Relaxed structures from a DFT study of interstitial Cu in MgF2 (P42/mnm)

They can include metastable forms and reference structures, such as a clean host or a free molecule. Learned potentials proposed many of the starting structures, and made any amorphous part.

A periodic cell (CuF128Mg64, charge +2, atomic moments summing to 1 μB), relaxed in r2SCAN:
193
Lattice="-9.2388 -9.2388 0 9.2388 -9.2388 0 0 -9.2388 12.1788" pbc="T T T"
F 1.271 -16.959 0.001
F -1.37 -15.291 0.001
Mg 4.621 -13.845 0
F 1.391 -12.456 0.001
F -3.248 -12.423 0
F 3.231 -10.653 -0.001
Mg 4.623 -9.249 0.002
Mg 8.867 -9.198 0.022
F 6.086 -7.877 0.005
F -3.17 -7.764 0
F 1.389 -7.822 0.001
F -6.025 -6.038 0.004
F -1.389 -5.995 0
F 3.229 -6.02 0
Mg -0.001 -4.63 0.001
Mg 4.642 -4.648 0.002
F -3.23 -3.242 0
F -1.45 -1.473 0.001
F -5.642 -8.418 1.331
F -8.282 -10.091 1.398
Mg -2.331 -16.133 1.548
F -3.696 -14.753 1.521
F 0.893 -14.721 1.526
F -5.522 -12.984 1.524
F -0.924 -12.953 1.518
F 3.686 -12.978 1.527
Mg -2.289 -11.571 1.542
Mg 6.896 -11.598 1.543
Mg 2.305 -11.539 1.52
F 5.551 -10.155 1.519
F 0.894 -10.149 1.51
F -0.93 -8.323 1.519
F 3.727 -8.322 1.511
Mg -2.277 -6.882 1.539
Mg 2.317 -6.933 1.52
F -3.72 -5.526 1.524
F 0.931 -5.499 1.528
F -0.898 -3.712 1.527
F -0.934 -17.549 1.596
Mg 2.32 -15.983 1.598
Mg -6.964 -11.727 1.604
F -3.694 -10.149 1.576
F -3.221 -17.067 3.049
F 1.441 -17.079 2.988
F -3.226 -12.455 3.048
F 1.392 -12.453 3.037
F -6.062 -10.638 2.988
F -1.401 -10.642 3.049
F 3.228 -10.641 3.032
F 7.883 -10.649 3.011
Mg 0 -9.236 3.035
Mg 4.623 -9.237 3.036
F -3.284 -7.828 3.002
F 1.394 -7.832 3.031
F 3.227 -6.017 3.038
Mg 0.002 -18.459 3.095
F 3.265 -15.267 3.091
F -1.397 -15.245 3.053
Mg -4.602 -13.877 3.066
Mg -0.021 -13.827 3.066
Mg 4.635 -13.837 3.066
F -7.882 -12.462 3.104
F 6.026 -12.461 3.063
Mg -4.618 -9.277 3.098
F -1.412 -6.022 3.062
Mg -0.019 -4.645 3.068
F 5.548 -10.143 4.548
F -0.932 -8.334 4.547
F 0.928 -19.37 4.566
F -0.896 -17.555 4.582
F 3.689 -17.592 4.559
Mg -2.311 -16.165 4.579
Mg 2.309 -16.172 4.606
F -3.701 -14.762 4.579
F 0.913 -14.777 4.55
F 5.529 -14.769 4.571
F 8.324 -12.952 4.573
F -5.528 -12.931 4.554
F -0.913 -12.945 4.582
F 3.703 -12.944 4.569
Mg -6.932 -11.548 4.61
Mg -2.304 -11.549 4.581
Mg 2.309 -11.541 4.553
Mg 6.944 -11.541 4.573
F -3.719 -10.162 4.586
F 0.913 -10.142 4.554
F 3.709 -8.332 4.554
Mg -2.331 -6.94 4.571
Mg 2.315 -6.932 4.552
F 0.911 -5.538 4.571
F 1.396 -21.7 6.107
F -1.393 -19.872 6.086
F 3.22 -19.874 6.101
Mg -0.004 -18.474 6.118
Mg 4.618 -18.483 6.119
F -3.226 -17.081 6.094
F 1.398 -17.082 6.099
F -6.014 -15.254 6.073
F -1.396 -15.265 6.094
F 3.223 -15.26 6.103
Mg 0.004 -13.866 6.091
Mg -4.617 -13.846 6.09
Mg 4.617 -13.849 6.089
F 1.397 -12.455 6.076
F 6.016 -12.451 6.085
F -3.218 -12.447 6.097
F -1.388 -10.629 6.095
F 3.222 -10.633 6.079
Mg 0.002 -9.232 6.061
Mg 4.623 -9.241 6.061
F -3.231 -7.847 6.085
F 1.401 -7.841 6.078
F -1.401 -6.029 6.082
Mg -0.001 -4.63 6.089
F -0.917 -22.192 7.6
Mg -2.307 -20.789 7.6
Mg 2.305 -20.781 7.627
F -3.723 -19.4 7.597
F 0.911 -19.382 7.625
F -5.548 -17.585 7.613
F -0.928 -17.571 7.631
F 3.707 -17.573 7.625
Mg -6.926 -16.167 7.569
Mg -2.323 -16.174 7.607
Mg 2.31 -16.174 7.626
Mg 6.925 -16.166 7.598
F -8.33 -14.784 7.625
F -3.703 -14.762 7.606
F 0.916 -14.772 7.61
F 5.534 -14.77 7.597
F -5.53 -12.937 7.608
F -0.91 -12.947 7.607
F 3.708 -12.938 7.63
Mg -2.289 -11.537 7.609
Mg 2.312 -11.543 7.573
F -3.687 -10.142 7.632
F 0.931 -10.123 7.62
F -0.898 -8.314 7.594
Mg -0.018 -23.075 9.114
F -3.221 -21.708 9.127
F 1.392 -21.697 9.141
F -1.398 -19.887 9.13
F 3.226 -19.883 9.149
Mg -4.62 -18.496 9.085
Mg -0.003 -18.477 9.144
Mg 4.62 -18.478 9.144
F 1.393 -17.073 9.148
F 6.022 -17.072 9.131
F -5.976 -15.251 9.073
F -1.407 -15.254 9.117
F 3.229 -15.263 9.142
F 7.847 -15.26 9.131
Mg -0.016 -13.879 9.113
Mg 4.642 -13.889 9.113
Mg -4.6 -13.83 9.111
F -3.207 -12.454 9.117
F 1.354 -12.449 9.086
Mg -0.001 -9.201 9.083
F -7.795 -17.078 9.193
F -3.263 -17.066 9.167
F -1.336 -10.649 9.177
F 3.18 -10.638 9.192
Mg -2.288 -20.82 10.632
F -3.684 -19.402 10.585
F 8.314 -17.568 10.604
Mg -2.277 -16.117 10.636
Mg 6.91 -16.145 10.638
Mg -6.894 -15.984 10.574
Mg 2.3 -11.736 10.58
Mg -2.342 -11.594 10.64
F 0.903 -23.968 10.654
F -0.923 -22.2 10.658
F 3.688 -22.216 10.652
Mg 2.303 -20.781 10.659
F 0.893 -19.392 10.668
F 5.55 -19.392 10.66
F -0.931 -17.559 10.661
F 3.727 -17.565 10.67
Mg 2.315 -16.176 10.659
F -3.722 -14.764 10.652
F 5.545 -14.763 10.662
F 0.934 -14.736 10.652
F 3.727 -12.996 10.652
F -0.899 -12.95 10.655
F -5.573 -17.621 10.778
F 1.02 -10.063 10.844
Mg -0.022 -23.067 12.177
F -5.89 -19.996 12.172
F -1.466 -19.838 12.175
Cu -6.929 -18.477 12.17
Mg -4.247 -18.517 12.16
Mg -0.003 -18.465 12.177
F 1.405 -12.439 12.176

A periodic cell (CuF128Mg64, charge +1), relaxed in r2SCAN:
193
Lattice="-9.2388 -9.2388 0 9.2388 -9.2388 0 0 -9.2388 12.1788" pbc="T T T"
F 1.36 -17.082 0.046
F -1.402 -15.251 -0.001
Mg -0.033 -13.827 0.016
Mg 4.609 -13.786 0.042
F 1.402 -12.46 -0.001
F -3.22 -12.444 0.001
F 6.014 -12.434 0.006
F -6.01 -10.666 0.007
F 3.224 -10.655 0.001
F -1.397 -10.639 0
Mg -4.606 -9.313 0.043
Mg 0.038 -9.271 0.016
Mg 9.219 -9.262 0.013
F 1.407 -7.847 -0.001
F -1.356 -6.019 0.045
Mg 0.024 -4.6 0.014
F 1.401 -3.214 0
F -1.397 -1.407 0
F -0.918 -17.579 1.526
Mg -2.311 -16.171 1.517
Mg 2.312 -16.167 1.544
F -3.705 -14.768 1.514
F 0.921 -14.761 1.505
F 3.695 -12.953 1.544
F -5.529 -12.95 1.518
F -0.911 -12.941 1.536
Mg -6.931 -11.559 1.533
Mg -2.302 -11.552 1.534
Mg 2.307 -11.546 1.534
Mg 6.935 -11.541 1.533
F -8.329 -10.157 1.522
F 0.915 -10.158 1.535
F -3.692 -10.146 1.544
F 5.533 -10.15 1.518
F -5.51 -8.322 1.497
F -0.918 -8.338 1.505
F 3.709 -8.331 1.515
Mg -2.308 -6.932 1.543
Mg 2.316 -6.927 1.517
F -3.724 -5.537 1.495
F 0.923 -5.521 1.526
F -0.907 -3.705 1.523
Mg 0.003 -18.478 3.047
F -3.222 -17.077 3.04
F 1.407 -17.08 3.047
F -1.393 -15.26 3.035
F 3.227 -15.262 3.042
Mg -4.616 -13.86 3.034
Mg 0.006 -13.862 3.048
F -7.838 -12.462 3.047
F -3.22 -12.46 3.045
F 1.402 -12.461 3.048
F 6.019 -12.466 3.037
F -6.015 -10.633 3.037
F -1.397 -10.638 3.049
F 3.224 -10.638 3.046
F 7.843 -10.637 3.046
Mg -0.002 -9.237 3.047
Mg 4.621 -9.238 3.034
F -3.224 -7.836 3.042
F 1.398 -7.839 3.034
F -1.404 -6.019 3.046
F 3.227 -6.021 3.039
Mg 0.001 -4.621 3.047
Mg 4.624 -13.861 3.063
Mg -4.619 -9.237 3.063
Mg 2.311 -6.93 4.55
F 0.916 -19.386 4.563
F -0.91 -17.563 4.566
F 3.712 -17.562 4.568
Mg -2.306 -16.169 4.55
Mg 2.311 -16.168 4.576
F -3.706 -14.774 4.561
F 0.912 -14.773 4.565
F 5.531 -14.774 4.567
F -5.526 -12.952 4.559
F -0.91 -12.951 4.564
F 8.328 -12.952 4.563
F 3.713 -12.946 4.573
Mg -2.31 -11.554 4.566
Mg 6.93 -11.55 4.561
Mg -6.926 -11.549 4.561
Mg 2.314 -11.545 4.566
F -3.709 -10.152 4.574
F 0.915 -10.147 4.563
F 5.531 -10.145 4.559
F -0.908 -8.325 4.564
F 3.712 -8.324 4.561
Mg -2.307 -6.931 4.576
F 0.914 -5.536 4.566
F -1.391 -19.879 6.08
F 3.214 -19.868 6.08
Mg 0.003 -18.475 6.077
Mg 4.618 -18.475 6.093
F -3.225 -17.066 6.094
F 1.399 -17.077 6.092
F -6.009 -15.271 6.093
F 3.224 -15.257 6.091
F -1.409 -15.247 6.082
Mg -4.613 -13.869 6.065
Mg 0.001 -13.857 6.08
Mg 4.625 -13.862 6.092
F -7.844 -12.458 6.08
F -3.212 -12.475 6.099
F 1.397 -12.461 6.079
F 6.029 -12.469 6.08
F -1.392 -10.637 6.079
F 3.216 -10.624 6.1
Mg 0.003 -9.241 6.08
Mg 4.617 -9.23 6.065
F 1.415 -7.852 6.081
F -3.22 -7.84 6.091
F -1.396 -6.021 6.092
Mg 0.001 -4.623 6.077
F -0.907 -22.185 7.597
Mg -2.292 -20.803 7.59
Mg 2.296 -20.773 7.59
F -3.695 -19.414 7.556
F 0.91 -19.392 7.598
F -0.901 -17.566 7.614
F 3.707 -17.57 7.616
Mg -6.949 -16.172 7.581
Mg -2.286 -16.164 7.582
Mg 2.313 -16.166 7.611
Mg 6.93 -16.171 7.611
F -8.334 -14.771 7.612
F 0.91 -14.764 7.607
F 5.535 -14.767 7.616
F 3.707 -12.952 7.608
F -5.54 -12.922 7.556
F -0.908 -12.946 7.612
Mg 2.295 -11.571 7.595
Mg -2.291 -11.527 7.594
F 0.913 -10.152 7.611
F -3.704 -10.147 7.607
F -0.908 -8.335 7.606
F -5.493 -17.555 7.673
F -3.741 -14.782 7.673
Mg -0.026 -23.074 9.116
F -3.228 -21.673 9.128
F 1.41 -21.704 9.126
F -1.405 -19.872 9.127
F 3.233 -19.903 9.128
Mg -4.592 -18.647 9.075
Mg 0.03 -18.503 9.117
Mg 4.623 -18.479 9.131
F -3.133 -17.158 9.15
F -7.863 -17.072 9.108
F 1.404 -17.084 9.132
F 6.025 -17.083 9.136
F -1.372 -15.265 9.109
F 3.218 -15.255 9.136
F 7.839 -15.253 9.132
F -6.104 -15.177 9.147
Mg 4.62 -13.858 9.131
Mg 0.017 -13.844 9.125
Mg -4.643 -13.69 9.074
F 1.394 -12.457 9.135
F -3.216 -12.407 9.118
F 3.22 -10.692 9.119
F -1.39 -10.641 9.135
Mg -0.013 -9.255 9.124
Cu -4.622 -16.166 10.301
F -5.687 -17.733 10.649
F -3.55 -14.604 10.649
F 0.841 -23.975 10.661
F -0.917 -22.167 10.65
F 3.716 -22.19 10.661
Mg -2.301 -20.791 10.657
Mg 2.306 -20.786 10.656
F -3.713 -19.386 10.662
F 0.921 -19.409 10.651
F 5.534 -19.39 10.654
F -0.837 -17.602 10.661
F 3.708 -17.576 10.652
F 8.353 -17.556 10.657
Mg -7.177 -16.178 10.682
Mg -2.06 -16.162 10.681
Mg 2.316 -16.172 10.654
Mg 6.927 -16.165 10.655
F 0.891 -14.781 10.656
F 5.536 -14.76 10.652
F -0.915 -12.96 10.658
F 3.71 -12.948 10.654
Mg 2.303 -11.564 10.659
Mg -2.298 -11.536 10.659
F 0.92 -10.138 10.657
F -3.207 -17.065 12.116
F -6.03 -15.27 12.119
Mg 4.621 -18.48 12.176
F 6.023 -17.082 12.171
F 3.221 -15.255 12.171
Mg 4.622 -13.858 12.176

A periodic cell (CuF128Mg64, charge +3, atomic moments summing to 1.9 μB), relaxed in r2SCAN:
193
Lattice="-9.2388 -9.2388 0 9.2388 -9.2388 0 0 -9.2388 12.1788" pbc="T T T"
F -1.385 -15.248 0.023
F -6.011 -10.646 0.033
Mg 4.643 -9.255 0.013
F 1.4 -7.868 0.018
F 6.034 -7.849 0.035
F 3.219 -6.028 0.025
Mg 4.612 -4.625 0.016
F -3.211 -3.239 0.026
F 1.406 -3.238 0.029
F -1.392 -1.41 0.024
Mg -0.004 -18.486 0.055
Mg 0.015 -4.632 0.058
Mg 2.324 -16.185 1.498
Mg -2.289 -16.146 1.537
F -3.701 -14.774 1.53
F 0.944 -14.773 1.476
F -5.528 -12.953 1.539
F 3.707 -12.953 1.535
F -0.865 -12.927 1.518
Mg -2.306 -11.565 1.472
Mg 2.326 -11.553 1.465
Mg 6.945 -11.563 1.548
F -3.7 -10.168 1.546
F 0.893 -10.191 1.508
F 5.553 -10.163 1.531
F -5.537 -8.339 1.494
F -0.923 -8.347 1.483
F 3.727 -8.336 1.53
Mg 2.31 -6.97 1.527
Mg -2.313 -6.936 1.476
F -3.707 -5.544 1.503
F -0.896 -17.545 1.565
Mg -6.934 -11.563 1.551
F -8.329 -10.163 1.552
F 0.903 -5.582 1.567
F -0.898 -3.723 1.555
Mg 0.082 -13.865 2.938
Mg -0.036 -9.267 2.946
F -3.197 -17.059 3.048
F 1.41 -17.072 3.043
F 3.229 -15.257 3.038
Mg -4.635 -13.889 3.031
Mg 4.65 -13.883 3.01
F -3.194 -12.521 3.006
F 3.228 -10.584 2.98
Mg -4.676 -9.225 3.008
Mg 4.673 -9.222 3.026
F -3.277 -7.839 2.985
F -1.431 -6.032 3.037
F 3.225 -6.047 3.038
Mg 0.009 -18.484 3.066
F -1.392 -15.161 3.107
F -7.838 -12.49 3.082
F 6.033 -12.484 3.063
F 1.429 -12.421 3.091
F -1.405 -10.693 3.087
F 7.854 -10.655 3.077
F -6.028 -10.64 3.063
F 1.417 -7.942 3.111
Mg -0.001 -4.649 3.063
F -1.003 -8.342 4.375
Mg 2.328 -16.177 4.541
F 0.922 -14.742 4.492
Mg -2.532 -11.523 4.477
Mg 2.547 -11.532 4.47
Mg -2.426 -6.931 4.469
F 0.926 -19.373 4.593
F -0.897 -17.538 4.578
F 3.718 -17.531 4.574
Mg -2.331 -16.186 4.561
F -3.699 -14.756 4.579
F 5.52 -14.778 4.593
F 3.758 -12.978 4.56
F 8.311 -13.039 4.615
F -5.485 -12.928 4.569
Mg -6.931 -11.552 4.575
Mg 6.951 -11.574 4.578
F 5.515 -10.189 4.563
F -3.768 -10.098 4.565
F 3.739 -8.36 4.578
Mg 2.394 -6.931 4.551
F 0.908 -5.613 4.584
F 0.819 -10.343 4.742
F -0.75 -12.665 4.819
F -1.394 -19.888 6.095
Mg -4.566 -18.489 6.094
Mg -0.002 -18.473 6.094
Mg 4.561 -18.444 6.094
F -3.205 -17.086 6.094
F 1.353 -16.98 6.095
F -5.995 -15.263 6.094
F -1.447 -15.244 6.095
F 3.167 -15.209 6.094
Mg 0.095 -14.2 6.093
Mg -9.179 -13.879 6.095
Mg -4.625 -13.863 6.093
Mg 4.635 -13.867 6.093
F -7.807 -12.491 6.094
F 1.507 -12.543 6.085
F 6.02 -12.473 6.096
F -3.184 -12.426 6.091
Cu 0.021 -11.407 6.078
F 3.223 -10.661 6.094
F -6.015 -10.638 6.094
F -1.533 -10.425 6.085
Mg -0.33 -8.205 6.095
F -3.158 -7.878 6.093
F 1.479 -7.845 6.093
F -1.211 -6.355 6.097
F -0.749 -12.66 7.34
F 0.811 -10.347 7.423
F -0.925 -22.274 7.575
Mg -2.286 -20.812 7.612
Mg 2.31 -20.791 7.612
F -3.722 -19.427 7.624
F 0.928 -19.372 7.595
F -5.501 -17.6 7.609
F -0.896 -17.539 7.61
F 3.72 -17.533 7.614
Mg -6.845 -16.17 7.636
Mg -2.33 -16.188 7.627
Mg 2.331 -16.177 7.647
F -8.329 -14.851 7.606
F -3.698 -14.758 7.607
F 5.519 -14.776 7.595
F 3.751 -12.978 7.626
F -5.484 -12.929 7.619
F -3.763 -10.098 7.62
Mg 6.813 -16.166 7.718
F 0.924 -14.739 7.696
Mg -2.527 -11.524 7.704
Mg 2.537 -11.532 7.714
F -1.008 -8.346 7.812
Mg 0.001 -23.125 9.126
F -3.207 -21.722 9.124
F 1.404 -21.729 9.107
F -1.382 -19.893 9.113
F 3.215 -19.881 9.123
Mg 0.012 -18.484 9.122
F -7.825 -17.181 9.074
F -3.197 -17.062 9.139
F 1.411 -17.07 9.146
F -1.388 -15.166 9.081
F 1.419 -12.419 9.097
F -1.4 -10.699 9.098
Mg -4.569 -18.463 9.161
Mg 4.567 -18.465 9.178
F 5.961 -17.074 9.202
F -6.012 -15.288 9.15
F 3.228 -15.256 9.153
F 7.809 -15.269 9.151
Mg -4.632 -13.892 9.156
Mg 4.647 -13.881 9.176
F -3.191 -12.522 9.176
F 3.221 -10.585 9.203
Mg -0.04 -9.265 9.242
Mg 0.087 -13.875 9.257
F 0.903 -24.059 10.623
F -0.896 -22.199 10.635
F 3.716 -22.193 10.648
Mg -2.295 -20.802 10.639
Mg 2.31 -20.802 10.637
F 0.914 -19.403 10.636
F 5.544 -19.405 10.64
F -0.893 -17.547 10.623
F -3.69 -19.404 10.656
F -5.516 -17.578 10.657
F 3.704 -17.58 10.694
F 8.313 -17.583 10.706
Mg -6.931 -16.209 10.661
Mg -2.288 -16.151 10.651
Mg 2.327 -16.188 10.692
Mg 6.926 -16.169 10.711
F -3.698 -14.777 10.658
F 0.946 -14.778 10.719
F 5.531 -14.778 10.683
F 3.704 -12.95 10.652
F -0.867 -12.935 10.671
Mg -2.306 -11.569 10.713
Mg 2.321 -11.55 10.722
F 0.89 -10.188 10.678
Mg 0.018 -23.107 12.134
Mg -0.001 -18.488 12.133
F -3.212 -21.715 12.161
F 1.412 -21.717 12.158
F -1.393 -19.885 12.162
F 3.234 -19.886 12.155
Mg -4.6 -18.495 12.175
F -7.842 -17.104 12.172
F -3.203 -17.093 12.152
F -6.022 -15.266 12.163
F -1.384 -15.253 12.166
Mg -4.625 -13.867 12.172

A periodic cell (CuF52Mg26, charge -1), relaxed in r2SCAN:
79
Lattice="9.2388 0 -3.0447 0 4.6194 -9.1341 4.6194 9.2388 0" pbc="T T T"
F 10.068 8.24 -10.793
F 8.344 5.488 -10.664
Mg 6.976 6.922 -10.654
Mg 11.575 11.567 -10.662
F 10.201 12.97 -10.667
F 8.363 10.104 -10.635
F 7.957 7.777 -9.18
F 3.245 7.858 -9.158
F 5.996 10.703 -9.184
F 7.905 12.362 -9.175
Mg 4.636 4.573 -9.143
Mg 9.295 4.608 -9.139
F 1.4 6.025 -9.136
F 6.042 6.01 -9.122
F 10.637 6.034 -9.138
Mg 9.431 9.141 -9.118
Mg 4.659 9.251 -9.132
F 10.604 10.751 -9.137
F 12.497 12.459 -9.126
Mg 4.668 13.838 -9.122
F 11.715 8.49 -9.023
F 5.844 8.563 -7.757
F 3.503 5.217 -7.715
F 5.54 3.683 -7.609
F 8.402 5.529 -7.643
Mg 7.031 6.949 -7.627
Mg 2.333 6.973 -7.581
F 8.372 10.115 -7.63
F 3.758 10.211 -7.642
Mg 6.959 11.492 -7.634
Mg 11.562 11.567 -7.597
F 5.569 12.924 -7.61
F 13.002 10.243 -7.522
F 9.991 8.187 -7.436
Cu 4.558 6.963 -6.416
F 3.252 3.091 -6.069
F 7.847 3.232 -6.062
Mg 4.59 4.492 -6.066
Mg 9.253 4.645 -6.084
F 10.673 6.013 -6.076
Mg 9.2 9.242 -6.05
F 10.644 10.623 -6.085
F 5.995 10.676 -6.071
F 6.347 5.704 -6.048
F 7.818 7.833 -6.035
Mg 4.549 9.338 -6.049
Mg 6.941 2.284 -4.562
F 10.162 3.717 -4.574
Mg 11.562 6.921 -4.577
Mg 2.352 6.973 -4.606
Mg 2.3 2.288 -4.53
F 5.508 3.628 -4.534
F 0.932 3.703 -4.548
F 3.59 5.326 -4.466
F 8.406 5.574 -4.534
Mg 6.939 6.926 -4.548
F 10.171 8.34 -4.542
F 8.323 10.131 -4.523
F 12.958 10.136 -4.532
F 5.698 8.486 -4.431
F 7.819 3.227 -3.075
Mg 9.236 4.626 -3.057
F 6.027 5.992 -3.052
F 12.485 7.84 -3.061
F 1.394 1.435 -2.984
F 6.037 1.386 -3.027
F 3.256 3.148 -2.998
Mg 4.627 4.568 -3.014
F 10.667 6.02 -3.031
F 3.255 7.848 -3.036
F 7.9 7.796 -3.017
Mg 9.255 9.232 -3.027
Mg 4.646 9.257 -2.999
F 3.716 0.883 -1.511
Mg 2.318 2.307 -1.487
F 5.57 3.699 -1.513
F 3.729 5.519 -1.517
Mg 6.973 6.889 -1.532
F 5.579 8.331 -1.514

A periodic cell (CuF52Mg26, charge +3, net moment 2 μB), relaxed in HSE06:
79
Lattice="9.2388 0 -3.0447 0 4.6194 -9.1341 4.6194 9.2388 0" pbc="T T T"
F 10.164 8.415 -10.662
F 10.25 13.003 -10.74
Mg 6.966 7.137 -10.57
F 8.291 10.064 -10.627
Mg 11.548 11.402 -10.644
F 8.277 5.604 -10.527
F 10.669 6.059 -9.184
F 12.494 12.467 -9.216
Cu 2.178 4.594 -9.136
Mg 4.987 4.579 -9.14
Mg 9.278 4.662 -9.106
F 1.278 6.166 -9.136
F 6 6.153 -9.141
F 3.251 7.779 -9.132
F 7.888 7.888 -9.064
Mg 4.62 9.224 -9.109
Mg 9.292 9.239 -9.091
F 6.005 10.655 -9.113
F 10.585 10.72 -9.109
F 7.923 12.363 -9.143
F 3.436 5.344 -7.884
F 1.157 3.825 -7.794
F 5.571 3.745 -7.564
F 8.305 5.543 -7.638
Mg 6.974 6.987 -7.563
F 5.587 8.382 -7.598
F 10.248 8.361 -7.599
F 3.674 10.04 -7.579
F 8.366 10.092 -7.576
F 12.945 10.122 -7.611
Mg 11.607 11.537 -7.623
Mg 2.308 7.127 -7.539
Mg 6.939 11.33 -7.525
F 3.221 3.173 -6.13
F 7.858 3.263 -6.148
Mg 9.206 4.68 -6.116
F 5.917 6.054 -6.142
F 10.607 6.05 -6.114
F 3.318 7.775 -6.054
Mg 4.65 9.21 -6.054
Mg 9.315 9.223 -6.071
F 10.631 10.7 -6.086
Mg 4.608 4.572 -6.041
F 7.896 7.826 -6.033
F 5.968 10.66 -6.036
Mg 6.917 2.461 -4.661
F 12.891 10.211 -4.679
Mg 2.31 2.308 -4.553
F 0.938 3.742 -4.573
F 10.124 3.807 -4.582
F 3.652 5.473 -4.588
F 8.239 5.504 -4.567
Mg 11.517 6.812 -4.585
Mg 6.885 6.92 -4.596
F 5.512 3.735 -4.528
Mg 2.349 6.933 -4.535
F 5.577 8.369 -4.519
F 10.272 8.373 -4.517
F 8.349 10.129 -4.532
F 3.29 3.157 -3.051
F 7.863 3.166 -3.059
Mg 9.191 4.646 -3.059
F 5.916 6.049 -3.083
Mg 9.167 9.137 -3.092
Mg 4.636 9.266 -3.053
Mg 7.864 0.242 -3.034
F 6.174 1.283 -3.002
F 1.424 1.424 -2.975
Mg 4.564 4.643 -3.047
F 10.564 6.032 -3.037
F 12.484 7.657 -3.033
F 3.32 7.784 -2.956
F 7.828 7.754 -2.99
Mg 2.268 2.523 -1.571
Mg 6.887 6.709 -1.59
F 5.542 3.781 -1.537
F 3.646 5.432 -1.493
F 3.457 0.712 -1.281
F 5.765 8.44 -1.332

A periodic cell (CuF52Mg26, charge +2, net moment 1 μB), relaxed in HSE06:
79
Lattice="9.2388 0 -3.0447 0 4.6194 -9.1341 4.6194 9.2388 0" pbc="T T T"
Mg 6.931 7.028 -10.651
F 10.15 8.384 -10.651
F 10.189 12.935 -10.716
F 8.269 5.551 -10.581
F 8.307 10.098 -10.647
Mg 11.525 11.456 -10.649
Mg 4.998 4.593 -9.156
F 10.662 6.029 -9.181
F 12.445 12.469 -9.164
Cu 2.299 4.624 -9.137
Mg 9.238 4.641 -9.094
F 1.264 6.128 -9.122
F 6.045 6.128 -9.124
F 3.218 7.81 -9.122
F 7.859 7.872 -9.126
Mg 4.609 9.242 -9.127
Mg 9.254 9.239 -9.106
F 6 10.674 -9.132
F 10.605 10.672 -9.102
F 7.953 12.356 -9.139
F 3.569 5.423 -7.818
F 0.935 3.769 -7.721
F 5.569 3.732 -7.569
F 8.307 5.543 -7.612
Mg 6.966 6.993 -7.59
F 10.181 8.33 -7.605
F 5.551 8.378 -7.609
F 3.69 10.098 -7.589
F 8.321 10.107 -7.589
F 12.946 10.14 -7.606
Mg 11.579 11.533 -7.592
Mg 2.312 7.102 -7.532
Mg 6.893 11.379 -7.536
F 3.176 3.22 -6.148
F 7.838 3.212 -6.077
Mg 4.612 4.596 -6.067
Mg 9.191 4.641 -6.091
F 10.612 6.016 -6.104
F 5.943 6.063 -6.133
F 7.845 7.85 -6.061
Mg 4.63 9.22 -6.061
Mg 9.264 9.226 -6.074
F 10.621 10.651 -6.087
F 3.271 7.812 -6.043
F 5.97 10.646 -6.037
Mg 2.299 2.312 -4.56
Mg 6.878 2.332 -4.573
F 0.898 3.712 -4.562
F 5.511 3.724 -4.559
F 10.136 3.762 -4.576
F 3.674 5.504 -4.596
F 8.275 5.536 -4.559
Mg 6.903 6.943 -4.588
Mg 11.49 6.871 -4.572
F 10.149 8.321 -4.554
F 12.888 10.132 -4.595
F 8.319 10.152 -4.556
Mg 2.315 6.922 -4.533
F 5.545 8.361 -4.523
F 3.247 3.22 -3.084
F 7.852 3.192 -3.062
Mg 4.589 4.644 -3.06
Mg 9.203 4.625 -3.058
F 5.947 6.051 -3.079
Mg 9.221 9.221 -3.07
Mg 4.605 9.268 -3.052
F 1.424 1.406 -2.969
F 6.013 1.395 -3.002
F 10.595 5.992 -3.038
F 12.412 7.737 -3.04
F 3.273 7.802 -2.987
F 7.794 7.836 -2.981
Mg 13.46 9.271 -3.006
Mg 2.324 2.492 -1.584
Mg 6.906 6.757 -1.589
F 5.527 3.767 -1.531
F 3.666 5.486 -1.511
F 3.665 0.86 -1.401
F 5.645 8.436 -1.306

A periodic cell (CuF52Mg26, charge +1), relaxed in HSE06:
79
Lattice="9.2388 0 -3.0447 0 4.6194 -9.1341 4.6194 9.2388 0" pbc="T T T"
Mg 6.942 6.998 -10.664
F 8.316 10.116 -10.67
Mg 11.533 11.493 -10.651
F 10.179 12.947 -10.688
F 8.296 5.544 -10.629
F 10.158 8.377 -10.646
F 10.668 6.012 -9.183
Cu 2.306 4.625 -9.122
Mg 4.891 4.625 -9.136
Mg 9.235 4.628 -9.125
F 6.089 6.081 -9.134
F 1.228 6.2 -9.138
F 3.211 7.848 -9.137
F 7.852 7.878 -9.139
Mg 4.618 9.247 -9.136
Mg 9.247 9.252 -9.121
F 6.027 10.645 -9.134
F 10.631 10.653 -9.113
F 8.01 12.293 -9.133
F 12.437 12.472 -9.149
F 3.753 5.569 -7.664
F 5.478 12.92 -7.659
F 5.573 3.724 -7.581
F 8.341 5.555 -7.623
Mg 11.544 6.927 -7.604
Mg 6.968 6.979 -7.6
Mg 2.329 7.052 -7.567
F 5.535 8.348 -7.615
F 10.153 8.321 -7.614
F 3.715 10.136 -7.603
F 8.326 10.116 -7.588
F 12.968 10.157 -7.608
Mg 6.912 11.438 -7.566
Mg 11.577 11.539 -7.599
F 3.188 3.241 -6.137
F 7.838 3.23 -6.086
Mg 4.625 4.633 -6.086
Mg 9.213 4.638 -6.101
F 6.021 6.043 -6.107
F 10.63 6.01 -6.11
F 3.232 7.857 -6.056
F 7.844 7.861 -6.071
Mg 4.63 9.232 -6.075
Mg 9.262 9.233 -6.081
F 6.013 10.625 -6.056
F 10.636 10.642 -6.096
Mg 2.308 2.318 -4.569
Mg 6.898 2.334 -4.583
F 0.896 3.704 -4.574
F 5.506 3.714 -4.572
F 10.148 3.755 -4.594
F 3.702 5.537 -4.588
F 8.322 5.551 -4.567
Mg 6.931 6.945 -4.577
Mg 11.507 6.892 -4.582
F 5.534 8.335 -4.55
F 10.134 8.317 -4.559
F 8.341 10.169 -4.563
F 12.902 10.15 -4.603
F 3.223 3.245 -3.079
F 7.842 3.22 -3.069
Mg 4.605 4.642 -3.062
Mg 9.228 4.62 -3.061
F 6.004 6.016 -3.08
Mg 4.613 9.239 -3.051
Mg 9.24 9.244 -3.057
F 1.43 1.393 -3.002
F 6.038 1.401 -3.034
F 10.623 5.994 -3.043
F 3.214 7.831 -3.03
F 12.385 7.792 -3.049
F 7.808 7.86 -3
Mg 13.583 9.247 -3.048
Mg 2.323 2.43 -1.569
Mg 6.907 6.824 -1.571
F 3.755 0.949 -1.477
F 5.521 3.736 -1.535
F 3.702 5.525 -1.523
F 5.486 8.307 -1.471
